Relaxed structures: In2GaP2As

In In2GaP2As, every In atom was replaced by Al or Sb. Each began in the structure of In2GaP2As, and the atoms and the lattice relaxed within its symmetry.

Al2GaP2As (Imm2), relaxed in PBE (VASP):
{"group": "Imm2", "cell": {"a": 3.948, "b": 3.949, "c": 16.729}, "sites": [["Al", "2b", 0, 0.5, 0.3333], ["Al", "2b", 0, 0.5, 0.671], ["As", "2a", 0, 0, 0.5837], ["Ga", "2b", 0, 0.5, 0.9958], ["P", "2a", 0, 0, 0.2522], ["P", "2a", 0, 0, 0.914]]}

Sb2GaP2As (Imm2), unstable to distortion according to a learned potential, relaxed in PBE (VASP):
{"group": "Imm2", "cell": {"a": 3.939, "b": 3.99, "c": 20.769}, "sites": [["As", "2a", 0, 0, 0.9328], ["Ga", "2b", 0, 0.5, 0.0041], ["P", "2a", 0, 0, 0.2477], ["P", "2a", 0, 0, 0.5694], ["Sb", "2b", 0, 0.5, 0.3397], ["Sb", "2b", 0, 0.5, 0.6562]]}

Sb2GaP2As (Imm2), held on the lattice of In2GaP2As, relaxed in PBE (VASP):
{"group": "Imm2", "cell": {"a": 4.148, "b": 4.165, "c": 17.714}, "sites": [["As", "2b", 0, 0.5, 0.9373], ["Ga", "2a", 0, 0, 0.0076], ["P", "2b", 0, 0.5, 0.2441], ["P", "2b", 0, 0.5, 0.569], ["Sb", "2a", 0, 0, 0.3386], ["Sb", "2a", 0, 0, 0.6534]]}
